Relaxed structures: HfTe2

In HfTe2, one Te atom in 18 was replaced by P, Cl or Bi. All runs used one cell of 27 atoms, in which the atoms and the lattice relaxed.

P substituting for Te in HfTe2 (P-3m1), 1 in 18, relaxed in PBE+D3(BJ) (VASP):
{"group": "R3m", "cell": {"a": 11.631, "c": 19.533}, "sites": [["Hf", "9b", 0.1045, 0.2089, 0.2185], ["Hf", "9b", 0.1104, 0.5552, 0.2225], ["Hf", "9b", 0.1106, 0.5553, 0.5551], ["P", "3a", 0, 0, 0.1476], ["Te", "3a", 0, 0, 0.4641], ["Te", "3a", 0, 0, 0.7965], ["Te", "9b", 0.2201, 0.4401, 0.3117], ["Te", "9b", 0.2208, 0.1104, 0.9809], ["Te", "9b", 0.2213, 0.4426, 0.9809], ["Te", "18c", 0.001, 0.3341, 0.7971]]}

Cl substituting for Te in HfTe2 (P-3m1), 1 in 18, relaxed in PBE+D3(BJ) (VASP):
{"group": "R3m", "cell": {"a": 11.599, "c": 19.811}, "sites": [["Cl", "3a", 0, 0, 0.1521], ["Hf", "9b", 0.1069, 0.5534, 0.8901], ["Hf", "9b", 0.1102, 0.5551, 0.5543], ["Hf", "9b", 0.1103, 0.5552, 0.2206], ["Te", "3a", 0, 0, 0.4635], ["Te", "3a", 0, 0, 0.7972], ["Te", "9b", 0.2211, 0.1106, 0.6458], ["Te", "9b", 0.2216, 0.1108, 0.9786], ["Te", "9b", 0.2217, 0.1109, 0.3125], ["Te", "18c", 0.0008, 0.331, 0.1303]]}

Bi substituting for Te in HfTe2 (P-3m1), 1 in 18, relaxed in PBE+D3(BJ) (VASP):
{"group": "R3m", "cell": {"a": 11.615, "c": 19.723}, "sites": [["Bi", "3a", 0, 0, 0.1235], ["Hf", "9b", 0.1106, 0.5553, 0.222], ["Hf", "9b", 0.111, 0.5555, 0.8902], ["Hf", "9b", 0.111, 0.2221, 0.889], ["Te", "3a", 0, 0, 0.4647], ["Te", "3a", 0, 0, 0.798], ["Te", "9b", 0.2217, 0.1109, 0.9802], ["Te", "9b", 0.2219, 0.4438, 0.9807], ["Te", "9b", 0.2221, 0.111, 0.6467], ["Te", "18c", 0.001, 0.3343, 0.7979]]}
